Crystal record: Ta3Hf2MnSb2 (Pm)

Ta3Hf2MnSb2 was built from Ta3Nb3Sb2 (Pmm2; itself made from Nb3Sb by substitution) by replacing Nb by Mn, then replacing 66.7% of the Mn by Hf in an ordered pattern.

The geometry is from PBE (420 eV cutoff) under symmetry constraints. Single-point runs followed with r2SCAN. Values from the machine-learned potential SevenNet-l3i5 follow a separate relaxation.

Computing times, on virtual CPUs of a shared Intel Xeon (Granite Rapids) server
Method | k-points | One run
PBE | 7×7×7 | 2 min on 8 CPUs
r2SCAN | 7×7×7 | 2.2 min on 6 CPUs
SevenNet-l3i5 | n/a | under 1 s on 1 CPU
One run is the wall time to compute the 8-atom cell from scratch, at fixed geometry with those k-points, plus any analysis of its bands, orbitals and charges, which differs between methods.

The formation energy's elemental references include antiferromagnetic fcc Mn. Bulk Ta3Hf2MnSb2 was computed with parallel spins. At its relaxed geometry under PBE, the lower of two antiparallel starts ends within 15 meV per magnetic atom, so the true order is left open.

The crystal is monoclinic, Pm (No. 6), with a = 5.218 Å, b = 5.365 Å, c = 5.385 Å, β = 90.2°. Its sites are Hf 1a (0.748, 0, 0.500), 1b (0.001, 1/2, 0.249); Mn 1a (0.247, 0, 0.512); Sb 1a (0.004, 0, 0.001), 1b (0.498, 1/2, 0.497); Ta 1b (0.996, 1/2, 0.754), 2c (0.503, 0.253, 0.993).

At 0 K, SevenNet-l3i5 finds no imaginary vibration in a supercell of 64 atoms. Its PBE energy of mixing from Ta3Mn3Sb2 and Ta3Hf3Sb2 in the Pmm2 structure is −26 meV/atom.

Formation energy (eV/atom): PBE gives −0.064, SevenNet-l3i5 gives −0.127
Spin moment per atom (μB): PBE gives 0.12, r2SCAN gives 0.19
Volume per atom (Å³): PBE gives 18.84, SevenNet-l3i5 gives 19.10
Bulk modulus (GPa): SevenNet-l3i5 gives 154

It has no band gap in PBE, and the states at the Fermi level are mainly Ta d and Mn d.